Relaxed structures: Pt2B

In Pt2B, every Pt atom was replaced by Ag, Ir or Au. Each began in the structure of Pt2B, and the atoms and the lattice relaxed within its symmetry.

Pt2B (P63/mmc), relaxed in optPBE-vdW (VASP):
{"group": "P6_3/mmc", "cell": {"a": 2.96, "c": 10.446}, "sites": [["B", "2c", "1/3", "2/3", 0.25], ["Pt", "4f", "1/3", "2/3", 0.6161]]}

Ag2B (P63/mmc), relaxed in PBEsol (our DFT code):
{"group": "P6_3/mmc", "cell": {"a": 2.986, "c": 10.642}, "sites": [["Ag", "4f", "1/3", "2/3", 0.6113], ["B", "2c", "1/3", "2/3", 0.25]]}

Ag2B (P63/mmc), relaxed in optPBE-vdW (VASP):
{"group": "P6_3/mmc", "cell": {"a": 3.087, "c": 10.707}, "sites": [["Ag", "4f", "1/3", "2/3", 0.6115], ["B", "2c", "1/3", "2/3", 0.25]]}

Ag2B (P63/mmc), relaxed in LDA (Quantum ESPRESSO):
{"group": "P6_3/mmc", "cell": {"a": 2.965, "c": 10.483}, "sites": [["Ag", "4f", "1/3", "2/3", 0.6109], ["B", "2c", "1/3", "2/3", 0.25]]}

Ag2B (P63/mmc), relaxed in r2SCAN+SOC (our DFT code):
{"group": "P6_3/mmc", "cell": {"a": 3.06, "c": 10.541}, "sites": [["Ag", "4f", "1/3", "2/3", 0.6115], ["B", "2c", "1/3", "2/3", 0.25]]}

Ag2B (P63/mmc), relaxed in HSE06 (our DFT code):
{"group": "P6_3/mmc", "cell": {"a": 3.044, "c": 10.705}, "sites": [["Ag", "4f", "1/3", "2/3", 0.6122], ["B", "2c", "1/3", "2/3", 0.25]]}

Ir2B (P63/mmc), relaxed in r2SCAN (our DFT code):
{"group": "P6_3/mmc", "cell": {"a": 2.764, "c": 10.735}, "sites": [["B", "2c", "1/3", "2/3", 0.25], ["Ir", "4f", "1/3", "2/3", 0.6125]]}

Ir2B (P63/mmc), relaxed in PBEsol (our DFT code):
{"group": "P6_3/mmc", "cell": {"a": 2.748, "c": 10.726}, "sites": [["B", "2c", "1/3", "2/3", 0.25], ["Ir", "4f", "1/3", "2/3", 0.6116]]}

Ir2B (P63/mmc), relaxed in optPBE-vdW (VASP):
{"group": "P6_3/mmc", "cell": {"a": 2.796, "c": 10.848}, "sites": [["B", "2c", "1/3", "2/3", 0.25], ["Ir", "4f", "1/3", "2/3", 0.6122]]}

Ir2B (P63/mmc), relaxed in LDA (Quantum ESPRESSO):
{"group": "P6_3/mmc", "cell": {"a": 2.736, "c": 10.647}, "sites": [["B", "2c", "1/3", "2/3", 0.25], ["Ir", "4f", "1/3", "2/3", 0.6114]]}

Ir2B (P63/mmc), relaxed in r2SCAN+SOC (our DFT code):
{"group": "P6_3/mmc", "cell": {"a": 2.765, "c": 10.722}, "sites": [["B", "2c", "1/3", "2/3", 0.25], ["Ir", "4f", "1/3", "2/3", 0.6124]]}

Ir2B (P63/mmc), relaxed in HSE06 (our DFT code):
{"group": "P6_3/mmc", "cell": {"a": 2.753, "c": 10.667}, "sites": [["B", "2c", "1/3", "2/3", 0.25], ["Ir", "4f", "1/3", "2/3", 0.6129]]}

Au2B (P63/mmc), relaxed in PBEsol (our DFT code):
{"group": "P6_3/mmc", "cell": {"a": 3.116, "c": 10.053}, "sites": [["Au", "4f", "1/3", "2/3", 0.6124], ["B", "2c", "1/3", "2/3", 0.25]]}

Au2B (P63/mmc), relaxed in optPBE-vdW (VASP):
{"group": "P6_3/mmc", "cell": {"a": 3.178, "c": 10.258}, "sites": [["Au", "4f", "1/3", "2/3", 0.6128], ["B", "2c", "1/3", "2/3", 0.25]]}

Au2B (P63/mmc), relaxed in LDA (Quantum ESPRESSO):
{"group": "P6_3/mmc", "cell": {"a": 3.092, "c": 9.967}, "sites": [["Au", "4f", "1/3", "2/3", 0.612], ["B", "2c", "1/3", "2/3", 0.25]]}

Au2B (P63/mmc), relaxed in r2SCAN+SOC (our DFT code):
{"group": "P6_3/mmc", "cell": {"a": 3.151, "c": 10.025}, "sites": [["Au", "4f", "1/3", "2/3", 0.6125], ["B", "2c", "1/3", "2/3", 0.25]]}

Au2B (P63/mmc), relaxed in HSE06 (our DFT code):
{"group": "P6_3/mmc", "cell": {"a": 3.107, "c": 10.285}, "sites": [["Au", "4f", "1/3", "2/3", 0.6139], ["B", "2c", "1/3", "2/3", 0.25]]}

Au2B (P63/mmc), held on the lattice of Pt2B, relaxed in r2SCAN (our DFT code):
{"group": "P6_3/mmc", "cell": {"a": 2.926, "c": 10.345}, "sites": [["Au", "4f", "1/3", "2/3", 0.6118], ["B", "2c", "1/3", "2/3", 0.25]]}

Au2B (P63/mmc), held on the lattice of Pt2B, relaxed in PBEsol (our DFT code):
{"group": "P6_3/mmc", "cell": {"a": 2.898, "c": 10.35}, "sites": [["Au", "4f", "1/3", "2/3", 0.6115], ["B", "2c", "1/3", "2/3", 0.25]]}

Au2B (P63/mmc), held on the lattice of Pt2B, relaxed in optPBE-vdW (VASP):
{"group": "P6_3/mmc", "cell": {"a": 2.96, "c": 10.446}, "sites": [["Au", "4f", "1/3", "2/3", 0.6118], ["B", "2c", "1/3", "2/3", 0.25]]}

Au2B (P63/mmc), held on the lattice of Pt2B, relaxed in LDA (Quantum ESPRESSO):
{"group": "P6_3/mmc", "cell": {"a": 2.879, "c": 10.28}, "sites": [["Au", "4f", "1/3", "2/3", 0.6112], ["B", "2c", "1/3", "2/3", 0.25]]}

Au2B (P63/mmc), held on the lattice of Pt2B, relaxed in r2SCAN+SOC (our DFT code):
{"group": "P6_3/mmc", "cell": {"a": 2.924, "c": 10.328}, "sites": [["Au", "4f", "1/3", "2/3", 0.6118], ["B", "2c", "1/3", "2/3", 0.25]]}

Au2B (P63/mmc), held on the lattice of Pt2B, relaxed in HSE06 (our DFT code):
{"group": "P6_3/mmc", "cell": {"a": 2.908, "c": 10.364}, "sites": [["Au", "4f", "1/3", "2/3", 0.6117], ["B", "2c", "1/3", "2/3", 0.25]]}
